Relaxed structures: RbNa2As

In RbNa2As, every As atom was replaced by P or Bi. Each began in the structure of RbNa2As, and the atoms and the lattice relaxed within its symmetry.

RbNa2As (R-3m), relaxed in PBEsol (VASP) (doubtful: two programs disagree under PBEsol):
{"group": "R-3m", "cell": {"a": 5.019, "c": 16.65}, "sites": [["As", "3b", 0, 0, 0.5], ["Na", "6c", 0, 0, 0.2077], ["Rb", "3a", 0, 0, 0]]}

RbNa2As (R-3m), relaxed in r2SCAN (VASP) (doubtful: two programs disagree under PBEsol):
{"group": "R-3m", "cell": {"a": 5.016, "c": 17.011}, "sites": [["As", "3b", 0, 0, 0.5], ["Na", "6c", 0, 0, 0.2043], ["Rb", "3a", 0, 0, 0]]}

RbNa2As (R-3m), relaxed in LDA (GPAW):
{"group": "R-3m", "cell": {"a": 4.939, "c": 15.795}, "sites": [["As", "3b", 0, 0, 0.5], ["Na", "6c", 0, 0, 0.2117], ["Rb", "3a", 0, 0, 0]]}

RbNa2As (R-3m), relaxed in BEEF-vdW (VASP):
{"group": "R-3m", "cell": {"a": 5.099, "c": 17.965}, "sites": [["As", "3b", 0, 0, 0.5], ["Na", "6c", 0, 0, 0.2011], ["Rb", "3a", 0, 0, 0]]}

RbNa2P (R-3m), unstable to distortion according to a learned potential, relaxed in PBEsol (VASP) (doubtful: two programs disagree under PBEsol):
{"group": "R-3m", "cell": {"a": 4.894, "c": 16.654}, "sites": [["Na", "6c", 0, 0, 0.2053], ["P", "3b", 0, 0, 0.5], ["Rb", "3a", 0, 0, 0]]}

RbNa2P (R-3m), unstable to distortion according to a learned potential, relaxed in r2SCAN (VASP) (doubtful: two programs disagree under PBEsol):
{"group": "R-3m", "cell": {"a": 4.903, "c": 16.884}, "sites": [["Na", "6c", 0, 0, 0.2034], ["P", "3b", 0, 0, 0.5], ["Rb", "3a", 0, 0, 0]]}

RbNa2P (R-3m), unstable to distortion according to a learned potential, relaxed in LDA (GPAW):
{"group": "R-3m", "cell": {"a": 4.817, "c": 15.969}, "sites": [["Na", "6c", 0, 0, 0.2079], ["P", "3b", 0, 0, 0.5], ["Rb", "3a", 0, 0, 0]]}

RbNa2P (R-3m), unstable to distortion according to a learned potential, relaxed in BEEF-vdW (VASP):
{"group": "R-3m", "cell": {"a": 4.955, "c": 17.727}, "sites": [["Na", "6c", 0, 0, 0.2006], ["P", "3b", 0, 0, 0.5], ["Rb", "3a", 0, 0, 0]]}

RbNa2Bi (started in Fm-3m), relaxed in LDA (GPAW):
{"group": "R-3m", "cell": {"a": 5.513, "c": 13.499}, "sites": [["Bi", "3b", 0, 0, 0.5], ["Na", "6c", 0, 0, 0.2501], ["Rb", "3a", 0, 0, 0]]}

RbNa2Bi (Fm-3m), relaxed in BEEF-vdW (VASP):
{"group": "Fm-3m", "cell": {"a": 8.185}, "sites": [["Bi", "4b", 0, 0, 0.5], ["Na", "8c", 0.25, 0.25, 0.25], ["Rb", "4a", 0, 0, 0]]}

RbNa2P (R-3m), held on the lattice of RbNa2As, relaxed in HSE06 (VASP):
{"group": "R-3m", "cell": {"a": 5.031, "c": 17.177}, "sites": [["Na", "6c", 0, 0, 0.201], ["P", "3b", 0, 0, 0.5], ["Rb", "3a", 0, 0, 0]]}

RbNa2P (R-3m), held on the lattice of RbNa2As, relaxed in PBEsol (VASP):
{"group": "R-3m", "cell": {"a": 5.018, "c": 16.665}, "sites": [["Na", "6c", 0, 0, 0.2048], ["P", "3b", 0, 0, 0.5], ["Rb", "3a", 0, 0, 0]]}

RbNa2P (R-3m), held on the lattice of RbNa2As, relaxed in r2SCAN (VASP):
{"group": "R-3m", "cell": {"a": 5.016, "c": 17.013}, "sites": [["Na", "6c", 0, 0, 0.2011], ["P", "3b", 0, 0, 0.5], ["Rb", "3a", 0, 0, 0]]}

RbNa2P (R-3m), held on the lattice of RbNa2As, relaxed in LDA (GPAW):
{"group": "R-3m", "cell": {"a": 4.94, "c": 15.744}, "sites": [["Na", "6c", 0, 0, 0.2092], ["P", "3b", 0, 0, 0.5], ["Rb", "3a", 0, 0, 0]]}

RbNa2P (R-3m), held on the lattice of RbNa2As, relaxed in BEEF-vdW (VASP):
{"group": "R-3m", "cell": {"a": 5.098, "c": 17.972}, "sites": [["Na", "6c", 0, 0, 0.1974], ["P", "3b", 0, 0, 0.5], ["Rb", "3a", 0, 0, 0]]}
